Orthorhombic Mg2Zr2PdPt3 from first principles

Mg2Zr2PdPt3 was modelled from MgZrPd2 (P63/mmc) by replacing 75% of the Pd by Pt in an ordered pattern.

Method
The DFT code relaxed the cell in r2SCAN, with the DFT code's soft PAW datasets, plane waves to 500 eV, Gaussian smearing of 0.1 eV. A copy was also relaxed with the hybrid HSE06 and PBEsol.

Computing times, on virtual CPUs of a shared AMD EPYC server
Method | k-points | One run
r2SCAN | 8×8×8 | 3 min on 4 CPUs
PBEsol | 8×8×8 | 3.4 min on 2 CPUs
HSE06 | 8×8×8 | 3.4 min on 16 CPUs
One run is the wall time to compute the 16-atom cell from scratch, at fixed geometry with those k-points, plus any analysis of its bands, orbitals and charges, which differs between methods.

HSE06 tends to make a metal's bands too wide and its moments too large, so a GGA is often nearer to measurement. The density of states is a broadened average over interpolated bands, and can be 20% or more from the value at the Fermi level itself.

Structure
The crystal is orthorhombic (Imm2). Its primitive cell in POSCAR format:
Mg2Zr2PdPt3
1.0
-4.3683 0 0
0 7.5576 0
2.1842 -3.7788 -8.6448
Mg Zr Pt Pd
4 4 6 2
Direct
0.9991 0.9996 0.9982
0.5011 0.5007 0.0022
0.7509 0.7514 0.5018
0.2489 0.2485 0.4978
0.875 0.2081 0.75
0.375 0.7085 0.75
0.1257 0.7925 0.2515
0.6243 0.291 0.2485
0.7019 0.0345 0.4038
0.2953 0.9624 0.5907
0.795 0.4612 0.5899
0.4547 0.1217 0.9093
0.955 0.6212 0.9101
0.0481 0.3806 0.0962
0.2065 0.5405 0.4129
0.5435 0.8776 0.0871

Properties
Method | Formation energy (eV/atom) | Volume per atom (Å³) | Density of states within 0.4 eV of E_F (states/eV per atom)
r2SCAN | −0.954 | 17.84 | 0.54
HSE06 | −1.021 | 17.76 | 0.47
PBEsol | −0.872 | 17.54 | 0.56

It has no band gap in r2SCAN. It has none in HSE06 either. The force field EAM has no result, as it relaxes the crystal to another structure.

Stability
At 0 K, the machine-learned potential SevenNet-l3i5 finds no imaginary vibration in a supercell of 32 atoms. Its r2SCAN energy of mixing from MgZrPd2 and MgZrPt2 in the P63/mmc structure is −12 meV/atom.